Relaxed structures: Ga2B2N3P

In Ga2B2N3P, every P atom was replaced by As or Sb. Each began in the structure of Ga2B2N3P, and the atoms and the lattice relaxed within its symmetry.

Ga2B2N3P (R3m), unstable to distortion according to a learned potential, relaxed in PBEsol (VASP):
{"group": "R3m", "cell": {"a": 3.052, "c": 30.148}, "sites": [["B", "3a", 0, 0, 0.735], ["B", "3a", 0, 0, 0.9991], ["Ga", "3a", 0, 0, 0.2585], ["Ga", "3a", 0, 0, 0.5035], ["N", "3a", 0, 0, 0.1952], ["N", "3a", 0, 0, 0.6832], ["N", "3a", 0, 0, 0.9493], ["P", "3a", 0, 0, 0.4262]]}

Ga2B2N3As (R3m), unstable to distortion according to a learned potential, relaxed in PBEsol (VASP):
{"group": "R3m", "cell": {"a": 3.107, "c": 30.509}, "sites": [["As", "3a", 0, 0, 0.5733], ["B", "3a", 0, 0, 0.002], ["B", "3a", 0, 0, 0.2673], ["Ga", "3a", 0, 0, 0.4941], ["Ga", "3a", 0, 0, 0.7407], ["N", "3a", 0, 0, 0.051], ["N", "3a", 0, 0, 0.318], ["N", "3a", 0, 0, 0.8035]]}

Ga2B2N3As (R3m), held on the lattice of Ga2B2N3P, relaxed in r2SCAN (VASP):
{"group": "R3m", "cell": {"a": 3.064, "c": 30.176}, "sites": [["As", "3a", 0, 0, 0.5731], ["B", "3a", 0, 0, 0.0019], ["B", "3a", 0, 0, 0.2669], ["Ga", "3a", 0, 0, 0.4945], ["Ga", "3a", 0, 0, 0.7409], ["N", "3a", 0, 0, 0.0511], ["N", "3a", 0, 0, 0.3179], ["N", "3a", 0, 0, 0.8037]]}

Ga2B2N3As (R3m), held on the lattice of Ga2B2N3P, relaxed in PBEsol (VASP):
{"group": "R3m", "cell": {"a": 3.052, "c": 30.147}, "sites": [["As", "3a", 0, 0, 0.4271], ["B", "3a", 0, 0, 0.7327], ["B", "3a", 0, 0, 0.9983], ["Ga", "3a", 0, 0, 0.2591], ["Ga", "3a", 0, 0, 0.5056], ["N", "3a", 0, 0, 0.1964], ["N", "3a", 0, 0, 0.6819], ["N", "3a", 0, 0, 0.949]]}
